Computed properties of Ta6AgPd3 (Amm2)

Ta6AgPd3 was modelled from Ta3Au2 (I4/mmm) by replacing 25% of the Au by Ag in an ordered pattern, then replacing Au by Pd.

r2SCAN: meta-GGA DFT, gave the structure
HSE06: hybrid DFT, relaxed for itself
PBEsol: plane-wave DFT, relaxed for itself
HSEsol+SOC: hybrid DFT, at the r2SCAN geometry

Computing times, on virtual CPUs of a shared AMD EPYC server
Method | k-points | One run
r2SCAN | 7×7×7 | 3.1 min on 1 CPU
PBEsol | 7×7×7 | 92 s on 1 CPU
HSEsol+SOC | 7×7×7 | 8.7 min on 16 CPUs
HSE06 | 7×7×7 | 66 s on 12 CPUs
One run is the wall time to compute the 10-atom cell from scratch, at fixed geometry with those k-points, plus any analysis of its bands, orbitals and charges, which differs between methods.

HSE06 tends to make a metal's bands too wide and its moments too large, so a GGA is often nearer to measurement. HSEsol+SOC tends to make a metal's bands too wide and its moments too large, so a GGA is often nearer to measurement. HSEsol is HSE06's screened hybrid on PBEsol in place of PBE. The density of states is a broadened average over interpolated bands, and can be 20% or more from the value at the Fermi level itself.

The crystal is orthorhombic (Amm2). Its primitive cell in fractional coordinates:
a, b, c = 4.662, 4.662, 8.111 Å; α, β, γ = 90°, 106.7°, 90°
Ta 0.9986 0 0.9972
Ta 0.5014 0.5 0.0027
Ta 0.6049 0 0.2099
Ta 0.1078 0.5 0.2156
Ta 0.8962 0.5 0.7923
Ta 0.3966 0 0.7933
Ag 0.7949 0 0.5898
Pd 0.3039 0.5 0.6079
Pd 0.6985 0.5 0.397
Pd 0.1972 0 0.3943

Property | Method and value
Formation energy (eV/atom) | r2SCAN gives −0.194, HSE06 gives −0.265, PBEsol gives −0.204
Volume per atom (Å³) | r2SCAN gives 16.89, HSE06 gives 16.90, PBEsol gives 16.56
Bulk modulus (GPa) | PBEsol gives 209
Density of states at E_F (states/eV per atom) | r2SCAN gives 0.59, HSE06 gives 0.45, PBEsol gives 0.63, HSEsol+SOC gives 0.46
Shear modulus (GPa) | PBEsol gives 73
Debye temperature from elasticity (K) | PBEsol gives 287

It has no band gap in r2SCAN. It has none in HSEsol+SOC or HSE06 either. With 9×9×9 k-points in place of 7×7×7, r2SCAN gives a density of states at E_F of 0.64 states/eV per atom. The force field EAM disagrees on the shear modulus, giving 49 GPa.

At 0 K, r2SCAN finds no imaginary vibration at the zone centre.